Relaxed structures: TiW

Biaxial strain was applied to TiW in the (001) plane. Positive strain is tensile. Indices refer to the conventional cell of the ordered crystal (Cmmm). On the cubic axes of the simpler crystal in which Ti and W aren't told apart, (001) is of the type {110}. The atoms and the rest of the lattice relaxed, so that the only stress is the imposed one.

TiW (Cmmm), relaxed in revPBE (SIESTA):
{"group": "Cmmm", "cell": {"a": 3.194, "b": 4.568, "c": 4.504}, "sites": [["Ti", "2c", 0, 0.5, 0.5], ["W", "2a", 0, 0, 0]]}

TiW (Cmmm), -2% biaxial strain in the (001) plane, relaxed in PBEsol (our DFT code):
{"group": "Cmmm", "cell": {"a": 3.078, "b": 4.428, "c": 4.512}, "sites": [["Ti", "2c", 0, 0.5, 0.5], ["W", "2a", 0, 0, 0]]}

TiW (Cmmm), -2% biaxial strain in the (001) plane, relaxed in revPBE (SIESTA):
{"group": "Cmmm", "cell": {"a": 3.13, "b": 4.477, "c": 4.6}, "sites": [["Ti", "2c", 0, 0.5, 0.5], ["W", "2a", 0, 0, 0]]}

TiW (Cmmm), -1% biaxial strain in the (001) plane, relaxed in PBEsol (our DFT code):
{"group": "Cmmm", "cell": {"a": 3.109, "b": 4.474, "c": 4.46}, "sites": [["Ti", "2c", 0, 0.5, 0.5], ["W", "2a", 0, 0, 0]]}

TiW (Cmmm), -1% biaxial strain in the (001) plane, relaxed in revPBE (SIESTA):
{"group": "Cmmm", "cell": {"a": 3.162, "b": 4.523, "c": 4.553}, "sites": [["Ti", "2c", 0, 0.5, 0.5], ["W", "2a", 0, 0, 0]]}

TiW (Cmmm), +1% biaxial strain in the (001) plane, relaxed in PBEsol (our DFT code):
{"group": "Cmmm", "cell": {"a": 3.172, "b": 4.564, "c": 4.358}, "sites": [["Ti", "2c", 0, 0.5, 0.5], ["W", "2a", 0, 0, 0]]}

TiW (Cmmm), +1% biaxial strain in the (001) plane, relaxed in revPBE (SIESTA):
{"group": "Cmmm", "cell": {"a": 3.226, "b": 4.614, "c": 4.453}, "sites": [["Ti", "2c", 0, 0.5, 0.5], ["W", "2a", 0, 0, 0]]}

TiW (Cmmm), +2% biaxial strain in the (001) plane, relaxed in PBEsol (our DFT code):
{"group": "Cmmm", "cell": {"a": 3.204, "b": 4.609, "c": 4.305}, "sites": [["Ti", "2c", 0, 0.5, 0.5], ["W", "2a", 0, 0, 0]]}

TiW (Cmmm), +2% biaxial strain in the (001) plane, relaxed in PBE (VASP):
{"group": "Cmmm", "cell": {"a": 3.232, "b": 4.633, "c": 4.364}, "sites": [["Ti", "2c", 0, 0.5, 0.5], ["W", "2a", 0, 0, 0]]}

TiW (Cmmm), +2% biaxial strain in the (001) plane, relaxed in r2SCAN (our DFT code):
{"group": "Cmmm", "cell": {"a": 3.233, "b": 4.615, "c": 4.354}, "sites": [["Ti", "2c", 0, 0.5, 0.5], ["W", "2a", 0, 0, 0]]}

TiW (Cmmm), +2% biaxial strain in the (001) plane, relaxed in revPBE (SIESTA):
{"group": "Cmmm", "cell": {"a": 3.258, "b": 4.66, "c": 4.403}, "sites": [["Ti", "2c", 0, 0.5, 0.5], ["W", "2a", 0, 0, 0]]}

TiW (Cmmm), +2% biaxial strain in the (001) plane, other dimensions held, relaxed in PBEsol (our DFT code):
{"group": "Cmmm", "cell": {"a": 3.204, "b": 4.609, "c": 4.407}, "sites": [["Ti", "2c", 0, 0.5, 0.5], ["W", "2a", 0, 0, 0]]}

TiW (Cmmm), +2% biaxial strain in the (001) plane, other dimensions held, relaxed in revPBE (SIESTA):
{"group": "Cmmm", "cell": {"a": 3.258, "b": 4.66, "c": 4.504}, "sites": [["Ti", "2c", 0, 0.5, 0.5], ["W", "2a", 0, 0, 0]]}
